SbFeNAs (R3m)

This crystal was modelled from InGaNAs (R3m; itself made from InN by substitution) by replacing In by Sb, then replacing Ga by Fe.

VASP relaxed the cell in PBE+D3(BJ), with PBE PAW potentials (N, Fe, As, Sb), a 520 eV cutoff, Gaussian smearing of 0.1 eV. That geometry also served for LAK (VASP).

Computing times, on virtual CPUs of a shared server
Method | k-points | One run
PBE+D3(BJ) (VASP) | 12×12×12 | 81 s on 1 CPU
LAK (VASP) | 12×12×12 | 4.5 min on 1 CPU
One run is the wall time to compute the 4-atom cell from scratch, at fixed geometry with those k-points, plus any analysis of its bands, orbitals and charges, which differs between methods.

A machine-learned potential finds that this structure, once disturbed, distorts and gains at least 94 meV per atom. The density of states is a broadened average over interpolated bands, and can be 20% or more from the value at the Fermi level itself. The properties listed below are for a state without spin. Of similar compositions that were left so, about one in seven turned out to have a magnetic state that lies lower, so the missing moment may come from the set-up. The Fermi velocity is from interpolated bands, which at times puts it 10 to 20% too low.

{"space_group": "R3m (No. 160, hexagonal axes)", "abc_angstrom": [3.078, 3.078, 21.992], "angles": [90, 90, 120], "sites": [["N", "3a", 0, 0, 0.7875], ["Fe", "3a", 0, 0, 0.4796], ["As", "3a", 0, 0, 0.2277], ["Sb", "3a", 0, 0, 0.0052]]}

Property | PBE+D3(BJ) | LAK
Formation energy (eV/atom) | 0.250 | n/a
Volume per atom (Å³) | 15.04 | n/a
Density of states at E_F (states/eV per atom) | 0.57 | 0.52
Mean Fermi velocity (10⁵ m/s) | 5.9 | 6.6

It has no band gap in PBE+D3(BJ), and the states at the Fermi level are mainly Fe d. Local-orbital LDA in the program SIESTA disagrees on the formation energy, giving 0.047 eV/atom.

In PBE+D3(BJ) it is unstable against its elements, as long as it has no moment.